Relaxed structures: BAsO4

Biaxial strain was applied to BAsO4 in the (001) plane. Positive strain is tensile. The atoms and the rest of the lattice relaxed, so that the only stress is the imposed one.

BAsO4 (I-4), relaxed in PBE+D3(BJ) (GPAW):
{"group": "I-4", "cell": {"a": 4.498, "c": 6.854}, "sites": [["As", "2a", 0, 0, 0], ["B", "2d", 0, 0.5, 0.75], ["O", "8g", 0.1659, 0.2788, 0.8665]]}

BAsO4 (I-4), +0.5% biaxial strain in the (001) plane, relaxed in r2SCAN (VASP):
{"group": "I-4", "cell": {"a": 4.518, "c": 6.796}, "sites": [["As", "2a", 0, 0, 0], ["B", "2d", 0, 0.5, 0.75], ["O", "8g", 0.1571, 0.2761, 0.8674]]}

BAsO4 (I-4), +0.5% biaxial strain in the (001) plane, relaxed in PBEsol (Quantum ESPRESSO):
{"group": "I-4", "cell": {"a": 4.545, "c": 6.785}, "sites": [["As", "2a", 0, 0, 0], ["B", "2d", 0, 0.5, 0.75], ["O", "8g", 0.1611, 0.2789, 0.8667]]}

BAsO4 (I-4), +0.5% biaxial strain in the (001) plane, relaxed in PBE+D3(BJ) (GPAW):
{"group": "I-4", "cell": {"a": 4.52, "c": 6.825}, "sites": [["As", "2a", 0, 0, 0], ["B", "2d", 0, 0.5, 0.75], ["O", "8g", 0.1643, 0.2788, 0.8667]]}

BAsO4 (I-4), +1% biaxial strain in the (001) plane, relaxed in r2SCAN (VASP):
{"group": "I-4", "cell": {"a": 4.54, "c": 6.768}, "sites": [["As", "2a", 0, 0, 0], ["B", "2d", 0, 0.5, 0.75], ["O", "8g", 0.1554, 0.276, 0.8676]]}

BAsO4 (I-4), +1% biaxial strain in the (001) plane, relaxed in PBEsol (Quantum ESPRESSO):
{"group": "I-4", "cell": {"a": 4.567, "c": 6.757}, "sites": [["As", "2a", 0, 0, 0], ["B", "2d", 0, 0.5, 0.75], ["O", "8g", 0.1595, 0.2789, 0.8668]]}

BAsO4 (I-4), +1% biaxial strain in the (001) plane, relaxed in PBE+D3(BJ) (GPAW):
{"group": "I-4", "cell": {"a": 4.543, "c": 6.795}, "sites": [["As", "2a", 0, 0, 0], ["B", "2d", 0, 0.5, 0.75], ["O", "8g", 0.1627, 0.2788, 0.8668]]}

BAsO4 (I-4), +1.5% biaxial strain in the (001) plane, relaxed in r2SCAN (VASP):
{"group": "I-4", "cell": {"a": 4.563, "c": 6.74}, "sites": [["As", "2a", 0, 0, 0], ["B", "2d", 0, 0.5, 0.75], ["O", "8g", 0.1538, 0.276, 0.8677]]}

BAsO4 (I-4), +1.5% biaxial strain in the (001) plane, relaxed in PBE+D3(BJ) (GPAW):
{"group": "I-4", "cell": {"a": 4.565, "c": 6.766}, "sites": [["As", "2a", 0, 0, 0], ["B", "2d", 0, 0.5, 0.75], ["O", "8g", 0.1611, 0.2788, 0.867]]}

BAsO4 (I-4), +1.5% biaxial strain in the (001) plane, other dimensions held, relaxed in r2SCAN (VASP):
{"group": "I-4", "cell": {"a": 4.563, "c": 6.824}, "sites": [["As", "2a", 0, 0, 0], ["B", "2d", 0, 0.5, 0.75], ["O", "8g", 0.1516, 0.2753, 0.8674]]}

BAsO4 (I-4), +1.5% biaxial strain in the (001) plane, other dimensions held, relaxed in PBEsol (Quantum ESPRESSO):
{"group": "I-4", "cell": {"a": 4.59, "c": 6.814}, "sites": [["As", "2a", 0, 0, 0], ["B", "2d", 0, 0.5, 0.75], ["O", "8g", 0.1557, 0.2782, 0.8666]]}

BAsO4 (I-4), +1.5% biaxial strain in the (001) plane, other dimensions held, relaxed in PBE+D3(BJ) (GPAW):
{"group": "I-4", "cell": {"a": 4.565, "c": 6.854}, "sites": [["As", "2a", 0, 0, 0], ["B", "2d", 0, 0.5, 0.75], ["O", "8g", 0.159, 0.2781, 0.8666]]}
